Relaxed structures: Zr2PbP

Biaxial strain was applied to Zr2PbP in the (10-10) plane. Positive strain is tensile. The atoms and the rest of the lattice relaxed, so that the only stress is the imposed one.

Zr2PbP (P63/mmc), -0.5% biaxial strain in the (10-10) plane, relaxed in r2SCAN (VASP):
{"group": "Cmcm", "cell": {"a": 3.697, "b": 6.486, "c": 14.542}, "sites": [["P", "4a", 0, 0, 0], ["Pb", "4c", 0, 0.3365, 0.75], ["Zr", "8f", 0, 0.3321, 0.0963]]}

Zr2PbP (P63/mmc), -0.5% biaxial strain in the (10-10) plane, relaxed in PBEsol (VASP):
{"group": "Cmcm", "cell": {"a": 3.636, "b": 6.377, "c": 14.611}, "sites": [["P", "4a", 0, 0, 0], ["Pb", "4c", 0, 0.3367, 0.75], ["Zr", "8f", 0, 0.332, 0.096]]}

Zr2PbP (P63/mmc), -1% biaxial strain in the (10-10) plane, relaxed in r2SCAN (VASP):
{"group": "Cmcm", "cell": {"a": 3.679, "b": 6.533, "c": 14.469}, "sites": [["P", "4a", 0, 0, 0], ["Pb", "4c", 0, 0.3393, 0.75], ["Zr", "8f", 0, 0.3311, 0.0964]]}

Zr2PbP (P63/mmc), -1% biaxial strain in the (10-10) plane, relaxed in PBEsol (VASP):
{"group": "Cmcm", "cell": {"a": 3.618, "b": 6.423, "c": 14.537}, "sites": [["P", "4a", 0, 0, 0], ["Pb", "4c", 0, 0.3397, 0.75], ["Zr", "8f", 0, 0.3308, 0.0962]]}

Zr2PbP (P63/mmc), -1.5% biaxial strain in the (10-10) plane, relaxed in r2SCAN (VASP):
{"group": "Cmcm", "cell": {"a": 3.66, "b": 6.578, "c": 14.396}, "sites": [["P", "4a", 0, 0, 0], ["Pb", "4c", 0, 0.342, 0.75], ["Zr", "8f", 0, 0.3303, 0.0966]]}

Zr2PbP (P63/mmc), -1.5% biaxial strain in the (10-10) plane, relaxed in PBEsol (VASP):
{"group": "Cmcm", "cell": {"a": 3.6, "b": 6.468, "c": 14.464}, "sites": [["P", "4a", 0, 0, 0], ["Pb", "4c", 0, 0.3426, 0.75], ["Zr", "8f", 0, 0.3297, 0.0963]]}

Zr2PbP (P63/mmc), -1.5% biaxial strain in the (10-10) plane, other dimensions held, relaxed in r2SCAN (VASP):
{"group": "Cmcm", "cell": {"a": 3.66, "b": 6.436, "c": 14.396}, "sites": [["P", "4a", 0, 0, 0], ["Pb", "4c", 0, 0.3372, 0.75], ["Zr", "8f", 0, 0.3319, 0.0971]]}

Zr2PbP (P63/mmc), -1.5% biaxial strain in the (10-10) plane, other dimensions held, relaxed in PBEsol (VASP):
{"group": "Cmcm", "cell": {"a": 3.6, "b": 6.33, "c": 14.464}, "sites": [["P", "4a", 0, 0, 0], ["Pb", "4c", 0, 0.3375, 0.75], ["Zr", "8f", 0, 0.3316, 0.0969]]}
